Relaxed structures: MnNiP2S6

In MnNiP2S6, every P atom was replaced by As or Sb. Each began in the structure of MnNiP2S6, and the atoms and the lattice relaxed within its symmetry.

MnNiAs2S6 (C2), spin-polarized, relaxed in rev-vdW-DF2 (VASP):
{"group": "C2", "cell": {"a": 6.124, "b": 10.524, "c": 6.142, "beta": 109.54}, "sites": [["As", "4c", 0.0764, 0.0001, 0.2201], ["Mn", "2a", 0, 0.6674, 0], ["Ni", "2a", 0, 0.3321, 0], ["S", "4c", 0.1783, 0.501, 0.2277], ["S", "4c", 0.2219, 0.6981, 0.7703], ["S", "4c", 0.2251, 0.3011, 0.7725]]}

MnNiAs2S6 (C2), held on the lattice of MnNiP2S6, spin-polarized, relaxed in rev-vdW-DF2 (VASP):
{"group": "C2", "cell": {"a": 5.884, "b": 10.201, "c": 6.614, "beta": 107.04}, "sites": [["As", "4c", 0.0682, 0.0001, 0.2034], ["Mn", "2a", 0, 0.667, 0], ["Ni", "2a", 0, 0.3329, 0], ["S", "4c", 0.1714, 0.5005, 0.2201], ["S", "4c", 0.2261, 0.7005, 0.78], ["S", "4c", 0.2276, 0.299, 0.7812]]}
